Computed properties of CaCuTiO4 (I4mm)

This crystal was derived from SrCuTiO4 (I4mm; itself made from La2CuO4 by substitution) by replacing Sr by Ca.

The geometry is from PBE (VASP, 520 eV cutoff) under symmetry constraints. Values from the machine-learned potential SevenNet-0 follow a separate relaxation.

Computing times, on virtual CPUs of a shared server
Method | k-points | One run
PBE (VASP) | 10×10×10 | 4.1 min on 2 CPUs
SevenNet-0 | n/a | under 1 s on 1 CPU
One run is the wall time to compute the 7-atom cell from scratch, at fixed geometry with those k-points, plus any analysis of its bands, orbitals and charges, which differs between methods.

A machine-learned potential finds that this structure, once disturbed, distorts and gains at least 211 meV per atom. The density of states is a broadened average over interpolated bands, and can be 20% or more from the value at the Fermi level itself. The orbitals' densities at the program's own Fermi level add up to more than the PBE density of states. Two such values in three are over 10% too low, and some by half.

{"space_group": "I4mm (No. 107)", "abc_angstrom": [3.711, 3.711, 11.382], "angles": [90, 90, 90], "sites": [["O", "4b", 0, 0.5, 0.0081], ["O", "4b", 0, 0.5, 0.2295], ["Ti", "2a", 0, 0, 0.6583], ["Cu", "2a", 0, 0, 0.0108], ["Ca", "2a", 0, 0, 0.3559]]}

Property | Method and value
Formation energy (eV/atom) | PBE gives −2.100, SevenNet-0 gives −2.126
Volume per atom (Å³) | PBE gives 11.20, SevenNet-0 gives 11.14
Density of states at E_F (states/eV per atom) | PBE gives 0.09

It has no band gap in PBE, and the states at the Fermi level are mainly Cu d and O p.

At 0 K, SevenNet-0 finds it unstable, with imaginary vibration at the zone centre (down to 263i cm⁻¹).